Relaxed structures: CaYCuTe3

Films of CaYCuTe3 with (010) faces were cut to different thicknesses. Each has the bulk's composition, and bare surfaces. Indices refer to the conventional cell of the ordered crystal (P21/m). The in-plane lattice was held at the bulk's, and all atoms relaxed.

CaYCuTe3 (P21/m), relaxed in PBEsol:
{"group": "P2_1/m", "cell": {"a": 8.512, "b": 4.184, "c": 9.713, "beta": 102.56}, "sites": [["Ca", "2e", 0.19, 0.75, 0.2682], ["Cu", "2e", 0.0752, 0.75, 0.5816], ["Te", "2e", 0.0779, 0.75, 0.8556], ["Te", "2e", 0.2407, 0.25, 0.5177], ["Te", "2e", 0.4168, 0.25, 0.1594], ["Y", "2e", 0.3236, 0.25, 0.832]]}

CaYCuTe3 (P21/m), relaxed in r2SCAN:
{"group": "P2_1/m", "cell": {"a": 8.602, "b": 4.241, "c": 9.976, "beta": 102.42}, "sites": [["Ca", "2e", 0.1944, 0.75, 0.2745], ["Cu", "2e", 0.0725, 0.75, 0.5779], ["Te", "2e", 0.0761, 0.75, 0.8467], ["Te", "2e", 0.2415, 0.25, 0.5208], ["Te", "2e", 0.415, 0.25, 0.1551], ["Y", "2e", 0.3233, 0.25, 0.8316]]}

The (010) surface of CaYCuTe3 (P21/m), 4.2 Å film, relaxed in HSE06:
12
Lattice="9.959 0.0218 0 -1.8782 8.3867 0 0 0 15.0928" pbc="T T F"
Te -0.348 7.755 5.747
Te -0.399 3.116 5.824
Cu 2.049 8.234 6.796
Y 0.674 5.484 7.195
Ca 6.774 6.918 7.243
Te 3.613 6.212 7.334
Te 4.468 2.196 7.759
Ca 1.307 1.491 7.85
Y 7.407 2.924 7.897
Cu 6.032 0.174 8.297
Te 8.429 0.654 9.346
Te 8.48 5.292 9.269

The (010) surface of CaYCuTe3 (P21/m), 4.2 Å film, relaxed in PBEsol:
12
Lattice="9.7133 -0.0007 0 -1.8507 8.3087 0 0 0 15.0928" pbc="T T F"
Te -0.309 7.695 5.749
Te -0.405 3.05 5.825
Cu 1.973 8.12 6.879
Y 0.663 5.405 7.19
Ca 6.615 6.857 7.209
Te 3.56 6.13 7.36
Te 4.303 2.178 7.733
Ca 1.248 1.451 7.883
Y 7.199 2.902 7.902
Cu 5.89 0.187 8.214
Te 8.172 0.613 9.344
Te 8.267 5.258 9.267

The (010) surface of CaYCuTe3 (P21/m), 4.2 Å film, relaxed in r2SCAN:
12
Lattice="9.978 0.0306 0 -1.8744 8.395 0 0 0 15.0928" pbc="T T F"
Te -0.379 3.12 5.825
Te -0.284 7.769 5.77
Cu 2.058 8.224 6.878
Y 0.7 5.482 7.224
Ca 6.8 6.938 7.229
Te 3.648 6.222 7.355
Te 4.456 2.203 7.738
Ca 1.304 1.488 7.863
Y 7.404 2.944 7.869
Cu 6.045 0.202 8.214
Te 8.387 0.656 9.323
Te 8.483 5.305 9.268

The (010) surface of CaYCuTe3 (P21/m), 6.3 Å film, relaxed in HSE06:
18
Lattice="9.959 0.0218 0 -1.8782 8.3867 0 0 0 17.1856" pbc="T T F"
Te 5.65 1.141 5.8
Te 0.633 3.66 6.328
Te -0.29 7.791 6.388
Ca 5.486 7.118 6.626
Y 7.911 2.836 6.686
Cu 2.13 7.96 7.067
Cu 5.834 0.699 8.593
Te 8.565 0.686 8.593
Ca 1.581 1.631 8.593
Te 7.027 4.971 8.593
Y 0.211 5.827 8.593
Te 3.317 6.193 8.593
Cu 2.13 7.96 10.119
Y 7.911 2.836 10.5
Ca 5.486 7.118 10.56
Te -0.29 7.791 10.798
Te 0.633 3.66 10.857
Te 5.65 1.141 11.386

The (010) surface of CaYCuTe3 (P21/m), 6.3 Å film, relaxed in PBEsol:
18
Lattice="9.7133 -0.0007 0 -1.8507 8.3087 0 0 0 17.1856" pbc="T T F"
Te 5.404 1.12 5.914
Te 0.66 3.611 6.339
Te -0.317 7.709 6.41
Ca 5.35 7.062 6.646
Y 7.69 2.808 6.72
Cu 2.039 7.858 7.253
Cu 5.711 0.73 8.593
Te 8.401 0.672 8.593
Ca 1.65 1.648 8.593
Te 6.819 4.93 8.593
Y 0.194 5.733 8.593
Te 3.248 6.024 8.593
Cu 2.039 7.858 9.933
Y 7.69 2.808 10.465
Ca 5.35 7.062 10.539
Te 0.66 3.611 10.846
Te -0.317 7.709 10.775
Te 5.404 1.12 11.271

The (010) surface of CaYCuTe3 (P21/m), 6.3 Å film, relaxed in r2SCAN:
18
Lattice="9.978 0.0306 0 -1.8744 8.395 0 0 0 17.1856" pbc="T T F"
Te 5.586 1.181 5.887
Te 0.629 3.638 6.309
Te -0.166 7.813 6.387
Ca 5.404 7.126 6.649
Y 7.919 2.849 6.698
Cu 2.184 7.983 7.256
Te 8.583 0.667 8.593
Cu 5.85 0.801 8.593
Ca 1.611 1.634 8.593
Te 7.069 5.014 8.593
Y 0.23 5.817 8.593
Te 3.322 6.066 8.593
Cu 2.184 7.983 9.93
Y 7.919 2.849 10.487
Ca 5.404 7.126 10.537
Te -0.166 7.813 10.799
Te 0.629 3.638 10.877
Te 5.586 1.181 11.299

The (010) surface of CaYCuTe3 (P21/m), 8.4 Å film, relaxed in HSE06:
24
Lattice="9.959 0.0218 0 -1.8782 8.3867 0 0 0 19.2783" pbc="T T F"
Te 5.947 0.892 5.643
Te 0.792 3.485 6.169
Te 0.026 7.718 6.231
Y 8.032 2.645 6.77
Ca 5.696 7.007 6.918
Cu 2.43 7.792 6.99
Y 0.474 5.65 8.232
Ca 1.922 1.586 8.302
Cu 5.895 0.689 8.484
Te 7.332 4.881 8.522
Te 8.537 0.748 8.88
Te 3.432 6.32 8.945
Te 4.649 2.089 10.333
Te -0.456 7.661 10.399
Te 0.749 3.527 10.757
Cu 2.186 7.72 10.794
Y 7.607 2.759 11.046
Ca 6.159 6.822 10.976
Cu 5.651 0.617 12.289
Ca 2.385 1.401 12.36
Y 0.048 5.763 12.508
Te 8.055 0.69 13.047
Te 7.288 4.923 13.109
Te 2.134 7.516 13.635

The (010) surface of CaYCuTe3 (P21/m), 8.4 Å film, relaxed in PBEsol:
24
Lattice="9.7133 -0.0007 0 -1.8507 8.3087 0 0 0 19.2783" pbc="T T F"
Te 5.674 0.887 5.75
Te 0.762 3.434 6.194
Te -0.047 7.616 6.26
Y 7.775 2.612 6.847
Ca 5.55 6.956 6.925
Cu 2.301 7.684 7.117
Ca 1.937 1.565 8.292
Y 0.435 5.565 8.262
Cu 5.739 0.637 8.531
Te 7.086 4.833 8.578
Te 8.334 0.707 8.909
Te 3.346 6.222 8.973
Te 4.516 2.086 10.305
Te -0.471 7.601 10.369
Te 0.776 3.475 10.7
Cu 2.123 7.671 10.747
Y 7.427 2.743 11.016
Ca 5.926 6.743 10.986
Cu 5.562 0.624 12.162
Ca 2.312 1.351 12.353
Y 0.088 5.696 12.432
Te 7.91 0.692 13.018
Te 7.101 4.874 13.085
Te 2.189 7.421 13.528

The (010) surface of CaYCuTe3 (P21/m), 8.4 Å film, relaxed in r2SCAN:
24
Lattice="9.978 0.0306 0 -1.8744 8.395 0 0 0 19.2783" pbc="T T F"
Te 5.91 0.916 5.666
Te 0.799 3.486 6.178
Te 0.11 7.74 6.229
Y 8.043 2.66 6.768
Ca 5.638 7.001 6.925
Cu 2.459 7.832 7.09
Y 0.488 5.664 8.242
Ca 1.947 1.594 8.306
Cu 5.937 0.718 8.445
Te 7.347 4.911 8.508
Te 8.544 0.735 8.862
Te 3.431 6.339 8.998
Te 4.673 2.086 10.28
Te -0.44 7.69 10.416
Te 0.757 3.514 10.77
Cu 2.167 7.708 10.833
Y 7.616 2.762 11.036
Ca 6.157 6.832 10.972
Cu 5.644 0.593 12.188
Ca 2.465 1.424 12.354
Y 0.061 5.766 12.51
Te 7.994 0.686 13.05
Te 7.305 4.94 13.1
Te 2.193 7.509 13.612
